Relaxed structures: Nb2CP

One point defect at a time was put into Nb2CP: P-on-C antisite; P vacancy; Nb vacancy. The perfect cell has 32 atoms. Its lattice was held, and the atoms relaxed.

A neutral P-on-C antisite in Nb2CP (P63/mmc), 32-atom cell, relaxed in r2SCAN (VASP):
{"group": "P-3m1", "cell": {"a": 6.608, "c": 11.542}, "sites": [["C", "1a", 0, 0, 0], ["C", "3e", 0, 0.5, 0], ["C", "3f", 0, 0.5, 0.5], ["Nb", "2d", "1/3", "2/3", 0.6036], ["Nb", "2d", "1/3", "2/3", 0.9019], ["Nb", "6i", 0.1655, 0.331, 0.099], ["Nb", "6i", 0.1803, 0.3606, 0.3953], ["P", "1b", 0, 0, 0.5], ["P", "2d", "1/3", "2/3", 0.2422], ["P", "6i", 0.1672, 0.3344, 0.7511]]}

A neutral P-on-C antisite in Nb2CP (P63/mmc), 32-atom cell, relaxed in PBEsol (VASP):
{"group": "P-3m1", "cell": {"a": 6.529, "c": 11.537}, "sites": [["C", "1a", 0, 0, 0], ["C", "3e", 0, 0.5, 0], ["C", "3f", 0, 0.5, 0.5], ["Nb", "2d", "1/3", "2/3", 0.6034], ["Nb", "2d", "1/3", "2/3", 0.9014], ["Nb", "6i", 0.1656, 0.3312, 0.0989], ["Nb", "6i", 0.18, 0.3599, 0.395], ["P", "1b", 0, 0, 0.5], ["P", "2d", "1/3", "2/3", 0.2419], ["P", "6i", 0.1669, 0.3338, 0.751]]}
